Relaxed structures: MgPd4O8

Shear strain was applied to MgPd4O8 between [11-20] and [1-100]. The strain is the decrease of the right angle between them, in hundredths of a radian. Only the atoms relaxed in the strained cells.

MgPd4O8 (R-3m), +1.2% shear strain between [11-20] and [1-100], relaxed in r2SCAN:
{"group": "P-1", "cell": {"a": 6.067, "b": 6.077, "c": 6.088, "alpha": 61.03, "beta": 60.74, "gamma": 60.45}, "sites": [["Mg", "1a", 0, 0, 0], ["O", "2i", 0.221, 0.2198, 0.8212], ["O", "2i", 0.2256, 0.7356, 0.7422], ["O", "2i", 0.2326, 0.2336, 0.2342], ["O", "2i", 0.264, 0.7752, 0.2567], ["Pd", "1b", 0, 0, 0.5], ["Pd", "1c", 0, 0.5, 0], ["Pd", "1d", 0.5, 0, 0], ["Pd", "1h", 0.5, 0.5, 0.5]]}

MgPd4O8 (R-3m), +1.2% shear strain between [11-20] and [1-100], relaxed in PBEsol:
{"group": "P-1", "cell": {"a": 6.072, "b": 6.083, "c": 6.093, "alpha": 60.83, "beta": 60.54, "gamma": 60.25}, "sites": [["Mg", "1a", 0, 0, 0], ["O", "2i", 0.2227, 0.2214, 0.8198], ["O", "2i", 0.2265, 0.7335, 0.7413], ["O", "2i", 0.2315, 0.2326, 0.2336], ["O", "2i", 0.2666, 0.7739, 0.258], ["Pd", "1b", 0, 0, 0.5], ["Pd", "1c", 0, 0.5, 0], ["Pd", "1d", 0.5, 0, 0], ["Pd", "1h", 0.5, 0.5, 0.5]]}

MgPd4O8 (R-3m), +1.2% shear strain between [11-20] and [1-100], relaxed in HSE06:
{"group": "P-1", "cell": {"a": 6.07, "b": 6.102, "c": 6.108, "alpha": 60.26, "beta": 60.32, "gamma": 60.52}, "sites": [["Mg", "1a", 0, 0, 0], ["O", "2i", 0.216, 0.8313, 0.7355], ["O", "2i", 0.2216, 0.7404, 0.3031], ["O", "2i", 0.2307, 0.2324, 0.3072], ["O", "2i", 0.265, 0.2611, 0.6958], ["Pd", "1b", 0, 0, 0.5], ["Pd", "1f", 0.5, 0, 0.5], ["Pd", "1g", 0, 0.5, 0.5], ["Pd", "1h", 0.5, 0.5, 0.5]]}

MgPd4O8 (R-3m), +2.4% shear strain between [11-20] and [1-100], relaxed in r2SCAN:
{"group": "P-1", "cell": {"a": 6.056, "b": 6.078, "c": 6.099, "alpha": 61.32, "beta": 60.74, "gamma": 60.16}, "sites": [["Mg", "1a", 0, 0, 0], ["O", "2i", 0.221, 0.2185, 0.8213], ["O", "2i", 0.2253, 0.7349, 0.7424], ["O", "2i", 0.2316, 0.2337, 0.235], ["O", "2i", 0.2653, 0.7756, 0.2556], ["Pd", "1b", 0, 0, 0.5], ["Pd", "1c", 0, 0.5, 0], ["Pd", "1d", 0.5, 0, 0], ["Pd", "1h", 0.5, 0.5, 0.5]]}

MgPd4O8 (R-3m), +2.4% shear strain between [11-20] and [1-100], relaxed in PBEsol:
{"group": "P-1", "cell": {"a": 6.061, "b": 6.068, "c": 6.104, "alpha": 89.6, "beta": 60.54, "gamma": 60.2}, "sites": [["Mg", "1a", 0, 0, 0], ["O", "2i", 0.0411, 0.7326, 0.2584], ["O", "2i", 0.0421, 0.2258, 0.2571], ["O", "2i", 0.4424, 0.78, 0.8201], ["O", "2i", 0.4635, 0.7671, 0.2343], ["Pd", "1b", 0, 0, 0.5], ["Pd", "1d", 0.5, 0, 0], ["Pd", "1e", 0.5, 0.5, 0], ["Pd", "1g", 0, 0.5, 0.5]]}

MgPd4O8 (R-3m), +2.4% shear strain between [11-20] and [1-100], relaxed in HSE06:
{"group": "P-1", "cell": {"a": 6.039, "b": 6.098, "c": 6.102, "alpha": 60.43, "beta": 61.03, "gamma": 60.55}, "sites": [["Mg", "1a", 0, 0, 0], ["O", "2i", 0.2152, 0.7363, 0.8308], ["O", "2i", 0.2213, 0.3031, 0.742], ["O", "2i", 0.2307, 0.3072, 0.2336], ["O", "2i", 0.2659, 0.695, 0.2608], ["Pd", "1c", 0, 0.5, 0], ["Pd", "1e", 0.5, 0.5, 0], ["Pd", "1g", 0, 0.5, 0.5], ["Pd", "1h", 0.5, 0.5, 0.5]]}

MgPd4O8 (R-3m), +3.6% shear strain between [11-20] and [1-100], relaxed in r2SCAN:
{"group": "P-1", "cell": {"a": 6.045, "b": 6.05, "c": 6.11, "alpha": 89.39, "beta": 60.74, "gamma": 60.33}, "sites": [["Mg", "1a", 0, 0, 0], ["O", "2i", 0.0408, 0.7341, 0.2574], ["O", "2i", 0.0424, 0.2239, 0.2543], ["O", "2i", 0.4384, 0.7827, 0.8212], ["O", "2i", 0.4645, 0.7662, 0.2358], ["Pd", "1b", 0, 0, 0.5], ["Pd", "1d", 0.5, 0, 0], ["Pd", "1e", 0.5, 0.5, 0], ["Pd", "1g", 0, 0.5, 0.5]]}

MgPd4O8 (R-3m), +3.6% shear strain between [11-20] and [1-100], relaxed in PBEsol:
{"group": "P-1", "cell": {"a": 6.037, "b": 6.051, "c": 6.115, "alpha": 60.54, "beta": 89.39, "gamma": 60.43}, "sites": [["Mg", "1a", 0, 0, 0], ["O", "2i", 0.2186, 0.559, 0.1797], ["O", "2i", 0.2255, 0.0436, 0.2563], ["O", "2i", 0.2331, 0.5372, 0.7649], ["O", "2i", 0.268, 0.9579, 0.7421], ["Pd", "1b", 0, 0, 0.5], ["Pd", "1c", 0, 0.5, 0], ["Pd", "1e", 0.5, 0.5, 0], ["Pd", "1f", 0.5, 0, 0.5]]}

MgPd4O8 (R-3m), +3.6% shear strain between [11-20] and [1-100], relaxed in HSE06:
{"group": "P-1", "cell": {"a": 6.007, "b": 6.087, "c": 6.103, "alpha": 60.6, "beta": 61.56, "gamma": 60.78}, "sites": [["Mg", "1a", 0, 0, 0], ["O", "2i", 0.2144, 0.7374, 0.8302], ["O", "2i", 0.221, 0.3034, 0.7434], ["O", "2i", 0.2308, 0.3072, 0.2345], ["O", "2i", 0.2662, 0.6947, 0.2602], ["Pd", "1c", 0, 0.5, 0], ["Pd", "1e", 0.5, 0.5, 0], ["Pd", "1g", 0, 0.5, 0.5], ["Pd", "1h", 0.5, 0.5, 0.5]]}
